Relaxed structures: CaMg6Cu6

One point defect at a time was put into CaMg6Cu6: Mg vacancy (15-fold site); Ca-on-Mg antisite (14-fold site); Cu vacancy. The perfect cell has 39 atoms. Its lattice was held, and the atoms relaxed.

CaMg6Cu6 (P6/mmm), relaxed in r2SCAN:
{"group": "P6/mmm", "cell": {"a": 5.232, "c": 9.175}, "sites": [["Ca", "1a", 0, 0, 0], ["Cu", "6i", 0, 0.5, 0.2419], ["Mg", "2c", "1/3", "2/3", 0], ["Mg", "2d", "1/3", "2/3", 0.5], ["Mg", "2e", 0, 0, 0.3394]]}

CaMg6Cu6 (P6/mmm), relaxed in PBEsol:
{"group": "P6/mmm", "cell": {"a": 5.207, "c": 9.135}, "sites": [["Ca", "1a", 0, 0, 0], ["Cu", "6i", 0, 0.5, 0.2425], ["Mg", "2c", "1/3", "2/3", 0], ["Mg", "2d", "1/3", "2/3", 0.5], ["Mg", "2e", 0, 0, 0.3382]]}

A neutral Mg vacancy (15-fold site) in CaMg6Cu6 (P6/mmm), 39-atom cell, relaxed in r2SCAN:
{"group": "P-62m", "cell": {"a": 9.063, "c": 9.175}, "sites": [["Ca", "3f", 0, 0.6677, 0], ["Cu", "6i", 0, 0.1652, 0.236], ["Cu", "12l", 0.1672, 0.4975, 0.2434], ["Mg", "1a", 0, 0, 0], ["Mg", "2c", "1/3", "2/3", 0], ["Mg", "2d", "1/3", "2/3", 0.5], ["Mg", "3f", 0, 0.3357, 0], ["Mg", "3g", 0, 0.3129, 0.5], ["Mg", "6i", 0, 0.6633, 0.3387]]}

A neutral Mg vacancy (15-fold site) in CaMg6Cu6 (P6/mmm), 39-atom cell, relaxed in PBEsol:
{"group": "P-62m", "cell": {"a": 9.019, "c": 9.135}, "sites": [["Ca", "3f", 0, 0.6679, 0], ["Cu", "6i", 0, 0.1651, 0.2365], ["Cu", "12l", 0.167, 0.4978, 0.244], ["Mg", "1a", 0, 0, 0], ["Mg", "2c", "1/3", "2/3", 0], ["Mg", "2d", "1/3", "2/3", 0.5], ["Mg", "3f", 0, 0.3358, 0], ["Mg", "3g", 0, 0.3106, 0.5], ["Mg", "6i", 0, 0.6643, 0.3379]]}

A neutral Ca-on-Mg antisite (14-fold site) in CaMg6Cu6 (P6/mmm), 39-atom cell, relaxed in r2SCAN:
{"group": "P6mm", "cell": {"a": 9.063, "c": 9.175}, "sites": [["Ca", "1a", 0, 0, 0.3047], ["Ca", "1a", 0, 0, 0.9519], ["Ca", "2b", "1/3", "2/3", 0.9978], ["Cu", "3c", 0, 0.5, 0.2449], ["Cu", "3c", 0, 0.5, 0.7623], ["Cu", "6e", 0.1663, 0.3326, 0.7595], ["Cu", "6e", 0.1762, 0.3525, 0.2436], ["Mg", "1a", 0, 0, 0.6379], ["Mg", "2b", "1/3", "2/3", 0.3458], ["Mg", "2b", "1/3", "2/3", 0.6628], ["Mg", "6d", 0, 0.3312, 0.0052], ["Mg", "6d", 0, 0.335, 0.5036]]}

A neutral Ca-on-Mg antisite (14-fold site) in CaMg6Cu6 (P6/mmm), 39-atom cell, relaxed in PBEsol:
{"group": "P6mm", "cell": {"a": 9.019, "c": 9.135}, "sites": [["Ca", "1a", 0, 0, 0.0037], ["Ca", "1a", 0, 0, 0.347], ["Ca", "2b", "1/3", "2/3", 0.992], ["Cu", "3c", 0, 0.5, 0.2418], ["Cu", "3c", 0, 0.5, 0.758], ["Cu", "6e", 0.1671, 0.3342, 0.7574], ["Cu", "6e", 0.1715, 0.3429, 0.2403], ["Mg", "1a", 0, 0, 0.6772], ["Mg", "2b", "1/3", "2/3", 0.337], ["Mg", "2b", "1/3", "2/3", 0.659], ["Mg", "6d", 0, 0.3328, 0.9997], ["Mg", "6d", 0, 0.336, 0.502]]}

A neutral Cu vacancy in CaMg6Cu6 (P6/mmm), 39-atom cell, relaxed in r2SCAN:
{"group": "Cmm2", "cell": {"a": 9.063, "b": 15.697, "c": 9.175}, "sites": [["Ca", "2b", 0, 0.5, 0.9974], ["Ca", "4e", 0, 0.1681, 0.9323], ["Cu", "2a", 0, 0, 0.762], ["Cu", "4c", 0.25, 0.25, 0.2593], ["Cu", "4c", 0.25, 0.25, 0.7593], ["Cu", "4e", 0, 0.3263, 0.256], ["Cu", "4e", 0, 0.3342, 0.7642], ["Cu", "8f", 0.2305, 0.4165, 0.2553], ["Cu", "8f", 0.2496, 0.0822, 0.7658], ["Mg", "2b", 0, 0.5, 0.3471], ["Mg", "2b", 0, 0.5, 0.6632], ["Mg", "4d", 0.1602, 0, 0.0318], ["Mg", "4d", 0.1688, 0, 0.5021], ["Mg", "4e", 0, 0.1507, 0.2853], ["Mg", "4e", 0, 0.1666, 0.6111], ["Mg", "8f", 0.1665, 0.3345, 0.5088], ["Mg", "8f", 0.1698, 0.3319, 0.0166]]}

A neutral Cu vacancy in CaMg6Cu6 (P6/mmm), 39-atom cell, relaxed in PBEsol:
{"group": "Cmm2", "cell": {"a": 9.019, "b": 15.621, "c": 9.135}, "sites": [["Ca", "2b", 0, 0.5, 0.0048], ["Ca", "4e", 0, 0.1681, 0.934], ["Cu", "2a", 0, 0, 0.7622], ["Cu", "4c", 0.25, 0.25, 0.2582], ["Cu", "4c", 0.25, 0.25, 0.7589], ["Cu", "4e", 0, 0.3262, 0.2552], ["Cu", "4e", 0, 0.3334, 0.7631], ["Cu", "8f", 0.23, 0.4167, 0.2545], ["Cu", "8f", 0.2486, 0.0825, 0.765], ["Mg", "2b", 0, 0.5, 0.3512], ["Mg", "2b", 0, 0.5, 0.6693], ["Mg", "4d", 0.1602, 0, 0.0296], ["Mg", "4d", 0.1685, 0, 0.5013], ["Mg", "4e", 0, 0.1503, 0.2866], ["Mg", "4e", 0, 0.1662, 0.6145], ["Mg", "8f", 0.1665, 0.3343, 0.5081], ["Mg", "8f", 0.1695, 0.3319, 0.0144]]}
